Relaxed structures: LiTaO3

In LiTaO3, one Ta atom in 8 was replaced by Zr or Nb. All runs used one cell of 40 atoms, in which the atoms and the lattice relaxed.

Nb substituting for Ta in LiTaO3 (R3c), 1 in 8, relaxed in PBE (VASP):
{"group": "R3", "cell": {"a": 10.384, "c": 13.934}, "sites": [["Li", "3a", 0, 0, 0.2812], ["Li", "3a", 0, 0, 0.7845], ["Li", "9b", 0.1666, 0.3339, 0.1154], ["Li", "9b", 0.1668, 0.8331, 0.6151], ["Nb", "3a", 0, 0, 0.003], ["O", "9b", 0.0044, 0.6911, 0.2356], ["O", "9b", 0.0048, 0.1912, 0.2353], ["O", "9b", 0.0048, 0.8131, 0.7355], ["O", "9b", 0.0052, 0.3137, 0.7351], ["O", "9b", 0.0188, 0.1615, 0.9019], ["O", "9b", 0.02, 0.858, 0.4021], ["O", "9b", 0.1705, 0.147, 0.0688], ["O", "9b", 0.1715, 0.0247, 0.5687], ["Ta", "3a", 0, 0, 0.4992], ["Ta", "9b", 0.0001, 0.5001, 0.999], ["Ta", "9b", 0.0023, 0.5004, 0.5]]}
